Computed properties of Eu2SeS3 (Imm2)

Eu2SeS3 was modelled from LaSe2 (P4/nmm) by replacing La by Eu, then relaxing it anew from a structure of space group Immm, then replacing 75% of the Se by S in an ordered pattern.

How was it computed?
The geometry is from PBEsol (VASP, 500 eV cutoff) under symmetry constraints. Single-point runs followed with r2SCAN (VASP). Values from the machine-learned potential PET-OMat-S follow a separate relaxation.

Computing times, on virtual CPUs of a shared Intel Xeon server
Method | k-points | One run
PBEsol (VASP) | 9×9×9 | 2.7 min on 16 CPUs
r2SCAN (VASP) | 9×9×9 | 21 min on 8 CPUs
PET-OMat-S | n/a | under 1 s on 1 CPU
One run is the wall time to compute the 6-atom cell from scratch, at fixed geometry with those k-points, plus any analysis of its bands, orbitals and charges, which differs between methods.

The formation energy's elemental references include the S8 molecule. PBEsol: Without U the 4f levels lie too near the Fermi level. r2SCAN: Without U the 4f levels lie too near the Fermi level. The spins were started parallel, and another order may lie lower.

Where are the atoms?
data_Eu2SeS3
_symmetry_space_group_name_H-M 'Imm2'
_symmetry_Int_Tables_number 44
_cell_length_a 4.051
_cell_length_b 12.681
_cell_length_c 5.435
_cell_angle_alpha 90
_cell_angle_beta 90
_cell_angle_gamma 90
loop_
_atom_site_label
_atom_site_fract_x
_atom_site_fract_y
_atom_site_fract_z
Se1 0 0 0.7219
S1 0 0 0.3112
S2 0 0.301 0.4925
Eu1 0 0.3441 0.9909

What does the calculation predict?
Formation energy (eV/atom): PBEsol gives −1.486, PET-OMat-S gives −1.388
Spin moment per atom (μB): PBEsol gives 2.00, r2SCAN gives 2.00
Volume per atom (Å³): PBEsol gives 23.27, PET-OMat-S gives 25.49
Bulk modulus (GPa): PET-OMat-S gives 35

It has no band gap in PBEsol, and the states at the Fermi level are mainly Eu f.

What is known of its stability?
At 0 K, PET-OMat-S finds no imaginary vibration in a supercell of 24 atoms. Its PBEsol energy of mixing from EuSe2 and EuS2 in the Immm structure is −10 meV/atom.